Relaxed structures: Ge2Y2Te5

Biaxial strain was applied to Ge2Y2Te5 in the (0001) plane. Positive strain is tensile. Indices refer to the conventional cell of the ordered crystal (P-3m1). The atoms and the rest of the lattice relaxed, so that the only stress is the imposed one.

Ge2Y2Te5 (P-3m1), -1.5% biaxial strain in the (0001) plane, relaxed in rVV10:
{"group": "P-3m1", "cell": {"a": 4.299, "c": 17.761}, "sites": [["Ge", "2d", "1/3", "2/3", 0.9019], ["Te", "1a", 0, 0, 0], ["Te", "2d", "1/3", "2/3", 0.1986], ["Te", "2d", "1/3", "2/3", 0.5912], ["Y", "2c", 0, 0, 0.3156]]}

Ge2Y2Te5 (P-3m1), -0.75% biaxial strain in the (0001) plane, relaxed in rVV10:
{"group": "P-3m1", "cell": {"a": 4.332, "c": 17.663}, "sites": [["Ge", "2d", "1/3", "2/3", 0.902], ["Te", "1a", 0, 0, 0], ["Te", "2d", "1/3", "2/3", 0.1986], ["Te", "2d", "1/3", "2/3", 0.5918], ["Y", "2c", 0, 0, 0.3156]]}

Ge2Y2Te5 (P-3m1), +0.75% biaxial strain in the (0001) plane, relaxed in rVV10:
{"group": "P-3m1", "cell": {"a": 4.397, "c": 17.463}, "sites": [["Ge", "2d", "1/3", "2/3", 0.9022], ["Te", "1a", 0, 0, 0], ["Te", "2d", "1/3", "2/3", 0.1986], ["Te", "2d", "1/3", "2/3", 0.593], ["Y", "2c", 0, 0, 0.3155]]}

Ge2Y2Te5 (P-3m1), +1.5% biaxial strain in the (0001) plane, relaxed in rVV10:
{"group": "P-3m1", "cell": {"a": 4.43, "c": 17.361}, "sites": [["Ge", "2d", "1/3", "2/3", 0.9023], ["Te", "1a", 0, 0, 0], ["Te", "2d", "1/3", "2/3", 0.1986], ["Te", "2d", "1/3", "2/3", 0.5936], ["Y", "2c", 0, 0, 0.3155]]}

Ge2Y2Te5 (P-3m1), +1.5% biaxial strain in the (0001) plane, other dimensions held, relaxed in rVV10:
{"group": "P-3m1", "cell": {"a": 4.43, "c": 17.563}, "sites": [["Ge", "2d", "1/3", "2/3", 0.9027], ["Te", "1a", 0, 0, 0], ["Te", "2d", "1/3", "2/3", 0.1978], ["Te", "2d", "1/3", "2/3", 0.5956], ["Y", "2c", 0, 0, 0.3142]]}
